Crystal record: Na2O6IBr (Cm)

This crystal was derived from Cs2O6IBr (Cm; itself made from CsO3Br by substitution) by replacing Cs by Na.

We optimised the atoms and lattice with plane-wave PBEsol in VASP, keeping the symmetry. We then ran the hybrid HSE06@PBE (GPAW) on the result.

Computing times, on virtual CPUs of a shared server
Method | k-points | One run
PBEsol (VASP) | 6×6×3 | not given
LAK (VASP) | 6×6×3 | not given
HSE06@PBE (GPAW) | 4×4×2 | 3.7 min on 4 CPUs
One run is the wall time to compute the 10-atom cell from scratch, at fixed geometry with those k-points, plus any analysis of its bands, orbitals and charges, which differs between methods.

An atom moved by 2.1 Å as the cell relaxed, so its bonds may not be those that it was built with. The cell's proportions changed by 116% as it relaxed. A machine-learned potential finds that this structure, once disturbed, distorts and gains at least 5 meV per atom. Spin-orbit coupling is left out of the properties listed below, though the crystal holds I. The formation energy's elemental references include the Br2 molecule and the I2 molecule.

data_Na2O6IBr
_symmetry_space_group_name_H-M 'Cm'
_symmetry_Int_Tables_number 8
_cell_length_a 6.271
_cell_length_b 6.059
_cell_length_c 11.152
_cell_angle_alpha 90
_cell_angle_beta 97.47
_cell_angle_gamma 90
loop_
_atom_site_label
_atom_site_fract_x
_atom_site_fract_y
_atom_site_fract_z
O1 0.1371 0.2754 0.6939
O2 0.6812 0 0.9149
O3 0.0786 0.2142 0.2004
O4 0.1737 0 0.408
Br1 0.2214 0 0.2655
I1 0.7904 0 0.7732
Na1 0.7631 0 0.1167
Na2 0.3261 0 0.6039

Property | Method and value
Band gap (eV) | PBEsol gives 3.87, HSE06@PBE gives 5.12
Formation energy (eV/atom) | PBEsol gives −0.823
Volume per atom (Å³) | PBEsol gives 21.01
Mean electronic permittivity | PBEsol gives 2.33

In PBEsol the gap is indirect; the valence edge is mainly O p; the conduction edge is mainly O p and I p. PBEsol in the program GPAW has no result, as its relaxation didn't settle in 14 steps. Local-orbital PBEsol in the program SIESTA has no result, as its relaxation didn't settle in 14 steps.

At 0 K, PBEsol finds a vibration that is very soft or unstable.